Relaxed structures: CoSn2

In CoSn2, one Co atom in 8 was replaced by Na or Hf. All runs used one cell of 24 atoms, in which the atoms and the lattice relaxed.

CoSn2 (I4/mcm), relaxed in HSE12:
{"group": "I4/mcm", "cell": {"a": 6.259, "c": 5.368}, "sites": [["Co", "4a", 0, 0, 0.25], ["Sn", "8h", 0.168, 0.332, 0.5]]}

Na substituting for Co in CoSn2 (I4/mcm), 1 in 8, relaxed in r2SCAN:
{"group": "I422", "cell": {"a": 9.022, "c": 11.137}, "sites": [["Co", "2a", 0, 0, 0], ["Co", "4c", 0, 0.5, 0], ["Co", "4d", 0, 0.5, 0.25], ["Co", "4e", 0, 0, 0.2508], ["Na", "2b", 0, 0, 0.5], ["Sn", "16k", 0.083, 0.2634, 0.364], ["Sn", "16k", 0.0852, 0.2479, 0.8767]]}

Na substituting for Co in CoSn2 (I4/mcm), 1 in 8, relaxed in PBEsol:
{"group": "I422", "cell": {"a": 8.976, "c": 11.051}, "sites": [["Co", "2a", 0, 0, 0], ["Co", "4c", 0, 0.5, 0], ["Co", "4d", 0, 0.5, 0.25], ["Co", "4e", 0, 0, 0.2496], ["Na", "2b", 0, 0, 0.5], ["Sn", "16k", 0.0832, 0.2627, 0.3654], ["Sn", "16k", 0.0855, 0.2483, 0.8766]]}

Na substituting for Co in CoSn2 (I4/mcm), 1 in 8, relaxed in HSE06:
{"group": "I422", "cell": {"a": 8.987, "c": 11.021}, "sites": [["Co", "2a", 0, 0, 0], ["Co", "4c", 0, 0.5, 0], ["Co", "4d", 0, 0.5, 0.25], ["Co", "4e", 0, 0, 0.2552], ["Na", "2b", 0, 0, 0.5], ["Sn", "16k", 0.0827, 0.2639, 0.3645], ["Sn", "16k", 0.085, 0.2467, 0.8764]]}

Hf substituting for Co in CoSn2 (I4/mcm), 1 in 8, relaxed in r2SCAN:
{"group": "I422", "cell": {"a": 9.107, "c": 10.93}, "sites": [["Co", "2a", 0, 0, 0], ["Co", "4c", 0, 0.5, 0], ["Co", "4d", 0, 0.5, 0.25], ["Co", "4e", 0, 0, 0.2586], ["Hf", "2b", 0, 0, 0.5], ["Sn", "16k", 0.083, 0.2466, 0.8736], ["Sn", "16k", 0.087, 0.2659, 0.3705]]}

Hf substituting for Co in CoSn2 (I4/mcm), 1 in 8, relaxed in PBEsol:
{"group": "I422", "cell": {"a": 9.06, "c": 10.853}, "sites": [["Co", "2a", 0, 0, 0], ["Co", "4c", 0, 0.5, 0], ["Co", "4d", 0, 0.5, 0.25], ["Co", "4e", 0, 0, 0.2579], ["Hf", "2b", 0, 0, 0.5], ["Sn", "16k", 0.0839, 0.2469, 0.8738], ["Sn", "16k", 0.087, 0.2652, 0.3708]]}

Hf substituting for Co in CoSn2 (I4/mcm), 1 in 8, relaxed in HSE06:
{"group": "I422", "cell": {"a": 9.065, "c": 10.862}, "sites": [["Co", "2a", 0, 0, 0], ["Co", "4c", 0, 0.5, 0], ["Co", "4d", 0, 0.5, 0.25], ["Co", "4e", 0, 0, 0.2592], ["Hf", "2b", 0, 0, 0.5], ["Sn", "16k", 0.0825, 0.2464, 0.8735], ["Sn", "16k", 0.0863, 0.2666, 0.3706]]}

Hf substituting for Co in CoSn2 (I4/mcm), 1 in 8, relaxed in HSE12:
{"group": "I422", "cell": {"a": 9.044, "c": 10.82}, "sites": [["Co", "2a", 0, 0, 0], ["Co", "4c", 0, 0.5, 0], ["Co", "4d", 0, 0.5, 0.25], ["Co", "4e", 0, 0, 0.2593], ["Hf", "2b", 0, 0, 0.5], ["Sn", "16k", 0.0821, 0.2463, 0.8734], ["Sn", "16k", 0.0863, 0.2667, 0.3706]]}
